Relaxed structures: VSi2

The outermost plane of V on both faces of a (0001) film of VSi2 was replaced by Cr, Nb or Ta. The film has 12 atoms in its cell. They relaxed, at the in-plane lattice that an earlier step gave it.

A (0001) film of VSi2, about 8 Å thick, spin-polarized, relaxed in PBEsol (VASP):
12
Lattice="4.5367 0 0 -2.2684 3.9289 0 0 0 19.3325" pbc="T T F"
Si 1.146 0.691 6.455
Si 1.122 3.238 6.455
V -1.134 1.964 6.57
Si 3.43 0.64 8.6
V 1.134 1.964 8.634
Si -1.161 3.288 8.6
V 2.268 0 10.698
Si -0.001 1.279 10.733
Si 2.269 2.65 10.733
V -1.134 1.964 12.763
Si 1.171 0.647 12.877
Si 1.097 3.282 12.877

A (0001) film of VSi2, about 8 Å thick, with Cr for the outermost V, relaxed in PBEsol (VASP):
12
Lattice="4.5367 0 0 -2.2684 3.9289 0 0 0 19.444" pbc="T T F"
Si 1.153 0.696 6.505
Si 1.115 3.233 6.505
Cr -1.134 1.964 6.741
Si 3.437 0.636 8.651
V 1.134 1.964 8.704
Si -1.169 3.293 8.651
V 2.268 0 10.74
Si -0.001 1.27 10.793
Si 2.269 2.658 10.793
Cr -1.134 1.964 12.703
Si 1.179 0.651 12.939
Si 1.089 3.278 12.939

A (0001) film of VSi2, about 8 Å thick, with Nb for the outermost V, relaxed in PBEsol (VASP):
12
Lattice="4.5367 0 0 -2.2684 3.9289 0 0 0 19.444" pbc="T T F"
Si 1.139 0.688 6.522
Nb -1.134 1.964 6.494
Si 1.129 3.241 6.522
Si 3.434 0.643 8.664
V 1.134 1.964 8.698
Si -1.166 3.286 8.664
V 2.268 0 10.746
Si -0.006 1.276 10.78
Si 2.274 2.653 10.78
Si 1.165 0.642 12.922
Nb -1.134 1.964 12.949
Si 1.103 3.286 12.922

A (0001) film of VSi2, about 8 Å thick, with Ta for the outermost V, relaxed in PBEsol (VASP):
12
Lattice="4.5367 0 0 -2.2684 3.9289 0 0 0 19.444" pbc="T T F"
Si 1.142 0.689 6.476
Ta -1.134 1.964 6.527
Si 1.127 3.24 6.476
Si 3.429 0.634 8.676
V 1.134 1.964 8.675
Si -1.16 3.295 8.676
V 2.268 0 10.769
Si 0.005 1.277 10.767
Si 2.264 2.652 10.767
Ta -1.134 1.964 12.917
Si 1.168 0.644 12.968
Si 1.101 3.285 12.968
